Relaxed structures: SnGeSe2

One point defect at a time was put into SnGeSe2: Ge vacancy (site 2 of 3); Se vacancy (site 3 of 6); Ge-on-Sn antisite (site 2 of 3). The perfect cell has 36 atoms. Its lattice was held, and the atoms relaxed.

SnGeSe2 (P3m1), relaxed in PBEsol:
{"group": "P3m1", "cell": {"a": 4.05, "c": 20.23}, "sites": [["Ge", "1a", 0, 0, 0.0068], ["Ge", "1a", 0, 0, 0.4946], ["Ge", "1c", "2/3", "1/3", 0.3402], ["Se", "1a", 0, 0, 0.2572], ["Se", "1a", 0, 0, 0.7453], ["Se", "1b", "1/3", "2/3", 0.4117], ["Se", "1b", "1/3", "2/3", 0.9243], ["Se", "1c", "2/3", "1/3", 0.0785], ["Se", "1c", "2/3", "1/3", 0.5663], ["Sn", "1b", "1/3", "2/3", 0.1733], ["Sn", "1b", "1/3", "2/3", 0.6614], ["Sn", "1c", "2/3", "1/3", 0.8404]]}

A neutral Ge vacancy (site 2 of 3) in SnGeSe2 (P3m1), 36-atom cell, relaxed in r2SCAN:
{"group": "P31m", "cell": {"a": 7.032, "c": 21.694}, "sites": [["Ge", "2b", "1/3", "2/3", 0.6469], ["Ge", "3c", 0, 0.6454, 0.5024], ["Ge", "3c", 0, 0.6666, 0.9903], ["Se", "1a", 0, 0, 0.4167], ["Se", "1a", 0, 0, 0.9314], ["Se", "2b", "1/3", "2/3", 0.4394], ["Se", "2b", "1/3", "2/3", 0.9295], ["Se", "3c", 0, 0.3294, 0.0865], ["Se", "3c", 0, 0.3682, 0.5848], ["Se", "3c", 0, 0.6651, 0.7509], ["Se", "3c", 0, 0.6754, 0.2583], ["Sn", "1a", 0, 0, 0.1639], ["Sn", "2b", "1/3", "2/3", 0.1565], ["Sn", "3c", 0, 0.3195, 0.3346], ["Sn", "3c", 0, 0.3336, 0.8198]]}

A neutral Ge vacancy (site 2 of 3) in SnGeSe2 (P3m1), 36-atom cell, relaxed in PBEsol:
{"group": "P31m", "cell": {"a": 7.015, "c": 20.23}, "sites": [["Ge", "2b", "1/3", "2/3", 0.6617], ["Ge", "3c", 0, 0.655, 0.5114], ["Ge", "3c", 0, 0.6687, 0.9939], ["Se", "1a", 0, 0, 0.4258], ["Se", "1a", 0, 0, 0.9229], ["Se", "2b", "1/3", "2/3", 0.4319], ["Se", "2b", "1/3", "2/3", 0.9181], ["Se", "3c", 0, 0.3347, 0.0742], ["Se", "3c", 0, 0.3491, 0.5855], ["Se", "3c", 0, 0.6564, 0.7432], ["Se", "3c", 0, 0.6673, 0.2511], ["Sn", "1a", 0, 0, 0.1623], ["Sn", "2b", "1/3", "2/3", 0.162], ["Sn", "3c", 0, 0.3281, 0.3425], ["Sn", "3c", 0, 0.3334, 0.8249]]}

A neutral Se vacancy (site 3 of 6) in SnGeSe2 (P3m1), 36-atom cell, relaxed in r2SCAN:
{"group": "P31m", "cell": {"a": 7.032, "c": 21.694}, "sites": [["Ge", "3c", 0, 0.2393, 0.4975], ["Ge", "3c", 0, 0.3057, 0.9942], ["Ge", "3c", 0, 0.6266, 0.6611], ["Se", "1a", 0, 0, 0.0708], ["Se", "2b", "1/3", "2/3", 0.0863], ["Se", "2b", "1/3", "2/3", 0.6], ["Se", "3c", 0, 0.3506, 0.2529], ["Se", "3c", 0, 0.3603, 0.745], ["Se", "3c", 0, 0.682, 0.4269], ["Se", "3c", 0, 0.6826, 0.9272], ["Sn", "1a", 0, 0, 0.3405], ["Sn", "1a", 0, 0, 0.8461], ["Sn", "2b", "1/3", "2/3", 0.327], ["Sn", "2b", "1/3", "2/3", 0.8189], ["Sn", "3c", 0, 0.66, 0.159]]}

A neutral Se vacancy (site 3 of 6) in SnGeSe2 (P3m1), 36-atom cell, relaxed in PBEsol:
{"group": "P31m", "cell": {"a": 7.015, "c": 20.23}, "sites": [["Ge", "3c", 0, 0.3233, 0.5103], ["Ge", "3c", 0, 0.3342, 0.9942], ["Ge", "3c", 0, 0.6602, 0.658], ["Se", "1a", 0, 0, 0.0735], ["Se", "2b", "1/3", "2/3", 0.074], ["Se", "2b", "1/3", "2/3", 0.587], ["Se", "3c", 0, 0.3344, 0.2547], ["Se", "3c", 0, 0.3419, 0.7372], ["Se", "3c", 0, 0.6595, 0.4365], ["Se", "3c", 0, 0.6672, 0.9185], ["Sn", "1a", 0, 0, 0.3436], ["Sn", "1a", 0, 0, 0.8265], ["Sn", "2b", "1/3", "2/3", 0.3407], ["Sn", "2b", "1/3", "2/3", 0.8268], ["Sn", "3c", 0, 0.6659, 0.1615]]}

A neutral Ge-on-Sn antisite (site 2 of 3) in SnGeSe2 (P3m1), 36-atom cell, relaxed in r2SCAN:
{"group": "P31m", "cell": {"a": 7.032, "c": 21.694}, "sites": [["Ge", "1a", 0, 0, 0.3251], ["Ge", "3c", 0, 0.336, 0.9881], ["Ge", "3c", 0, 0.3366, 0.4967], ["Ge", "3c", 0, 0.6678, 0.6526], ["Se", "1a", 0, 0, 0.0865], ["Se", "1a", 0, 0, 0.5936], ["Se", "2b", "1/3", "2/3", 0.0832], ["Se", "2b", "1/3", "2/3", 0.5928], ["Se", "3c", 0, 0.3189, 0.2642], ["Se", "3c", 0, 0.3331, 0.7493], ["Se", "3c", 0, 0.666, 0.9283], ["Se", "3c", 0, 0.6667, 0.4368], ["Sn", "1a", 0, 0, 0.8201], ["Sn", "2b", "1/3", "2/3", 0.3345], ["Sn", "2b", "1/3", "2/3", 0.8203], ["Sn", "3c", 0, 0.6642, 0.1552]]}

A neutral Ge-on-Sn antisite (site 2 of 3) in SnGeSe2 (P3m1), 36-atom cell, relaxed in PBEsol:
{"group": "P31m", "cell": {"a": 7.015, "c": 20.23}, "sites": [["Ge", "1a", 0, 0, 0.3326], ["Ge", "3c", 0, 0.3349, 0.5018], ["Ge", "3c", 0, 0.3357, 0.9931], ["Ge", "3c", 0, 0.667, 0.6574], ["Se", "1a", 0, 0, 0.0802], ["Se", "1a", 0, 0, 0.5876], ["Se", "2b", "1/3", "2/3", 0.078], ["Se", "2b", "1/3", "2/3", 0.5877], ["Se", "3c", 0, 0.32, 0.2594], ["Se", "3c", 0, 0.3332, 0.7433], ["Se", "3c", 0, 0.6666, 0.9233], ["Se", "3c", 0, 0.6718, 0.4318], ["Sn", "1a", 0, 0, 0.8254], ["Sn", "2b", "1/3", "2/3", 0.3393], ["Sn", "2b", "1/3", "2/3", 0.8256], ["Sn", "3c", 0, 0.6657, 0.1609]]}
